Relaxed structures: KNbO3

In KNbO3, one Nb atom in 7 was replaced by Sc, Mn or In. All runs used one cell of 35 atoms, in which the atoms and the lattice relaxed.

Sc substituting for Nb in KNbO3 (R3m), 1 in 7, spin-polarized, relaxed in PBEsol (VASP):
{"group": "R3", "cell": {"a": 15.025, "c": 6.962}, "sites": [["K", "3a", 0, 0, 0.008], ["K", "9b", 0.0473, 0.8095, 0.6746], ["K", "9b", 0.1429, 0.4289, 0.0079], ["Nb", "9b", 0.0452, 0.8101, 0.18], ["Nb", "9b", 0.1434, 0.4315, 0.5022], ["O", "9b", 0.024, 0.4033, 0.3464], ["O", "9b", 0.0246, 0.9013, 0.3331], ["O", "9b", 0.07, 0.7127, 0.0033], ["O", "9b", 0.0723, 0.2165, 0.0077], ["O", "9b", 0.1233, 0.0246, 0.6831], ["O", "9b", 0.1667, 0.3334, 0.3415], ["O", "9b", 0.1891, 0.7389, 0.6753], ["Sc", "3a", 0, 0, 0.5079]]}

Mn substituting for Nb in KNbO3 (R3m), 1 in 7, spin-polarized, relaxed in PBEsol (VASP):
{"group": "R3", "cell": {"a": 14.806, "c": 6.852}, "sites": [["K", "3a", 0, 0, 0.008], ["K", "9b", 0.0472, 0.8087, 0.6764], ["K", "9b", 0.142, 0.4282, 0.0063], ["Mn", "3a", 0, 0, 0.508], ["Nb", "9b", 0.0433, 0.8113, 0.186], ["Nb", "9b", 0.1446, 0.4346, 0.4966], ["O", "9b", 0.0227, 0.9075, 0.3472], ["O", "9b", 0.0237, 0.4055, 0.3384], ["O", "9b", 0.0708, 0.2132, 0.0084], ["O", "9b", 0.0722, 0.7151, 0.011], ["O", "9b", 0.1152, 0.0227, 0.6688], ["O", "9b", 0.1667, 0.3333, 0.3414], ["O", "9b", 0.191, 0.7375, 0.6744]]}

Mn substituting for Nb in KNbO3 (R3m), 1 in 7, spin-polarized, relaxed in r2SCAN (VASP):
{"group": "R3", "cell": {"a": 14.858, "c": 6.875}, "sites": [["K", "3a", 0, 0, 0.9919], ["K", "9b", 0.0472, 0.2385, 0.6604], ["K", "9b", 0.142, 0.7138, 0.9903], ["Mn", "3a", 0, 0, 0.4916], ["Nb", "9b", 0.043, 0.2318, 0.1706], ["Nb", "9b", 0.1445, 0.7097, 0.4802], ["O", "9b", 0.0001, 0.5, 0.992], ["O", "9b", 0.0228, 0.1154, 0.3308], ["O", "9b", 0.0243, 0.6186, 0.3233], ["O", "9b", 0.0703, 0.8573, 0.9921], ["O", "9b", 0.0724, 0.3575, 0.9941], ["O", "9b", 0.1155, 0.0926, 0.6531], ["O", "9b", 0.1906, 0.4535, 0.6585]]}

In substituting for Nb in KNbO3 (R3m), 1 in 7, spin-polarized, relaxed in PBEsol (VASP):
{"group": "R3", "cell": {"a": 15.065, "c": 6.983}, "sites": [["In", "3a", 0, 0, 0.4921], ["K", "3a", 0, 0, 0.9923], ["K", "9b", 0.0474, 0.237, 0.659], ["K", "9b", 0.1433, 0.7138, 0.9937], ["Nb", "9b", 0.0467, 0.2374, 0.1641], ["Nb", "9b", 0.1434, 0.7127, 0.4919], ["O", "9b", 0.0003, 0.4999, 0.9908], ["O", "9b", 0.0232, 0.6212, 0.3296], ["O", "9b", 0.0239, 0.1248, 0.3121], ["O", "9b", 0.0687, 0.3564, 0.9851], ["O", "9b", 0.0733, 0.8555, 0.9904], ["O", "9b", 0.1255, 0.1012, 0.6699], ["O", "9b", 0.1891, 0.4488, 0.6583]]}

In substituting for Nb in KNbO3 (R3m), 1 in 7, spin-polarized, relaxed in r2SCAN (VASP):
{"group": "R3", "cell": {"a": 15.124, "c": 7.013}, "sites": [["In", "3a", 0, 0, 0.5079], ["K", "3a", 0, 0, 0.0068], ["K", "9b", 0.047, 0.8096, 0.6716], ["K", "9b", 0.1436, 0.4295, 0.006], ["Nb", "9b", 0.045, 0.811, 0.1721], ["Nb", "9b", 0.1423, 0.4291, 0.4968], ["O", "9b", 0.0235, 0.4026, 0.3502], ["O", "9b", 0.0247, 0.8988, 0.3318], ["O", "9b", 0.0687, 0.712, 0.0052], ["O", "9b", 0.074, 0.2178, 0.0103], ["O", "9b", 0.1244, 0.024, 0.6887], ["O", "9b", 0.1666, 0.3343, 0.3447], ["O", "9b", 0.1888, 0.7394, 0.6781]]}
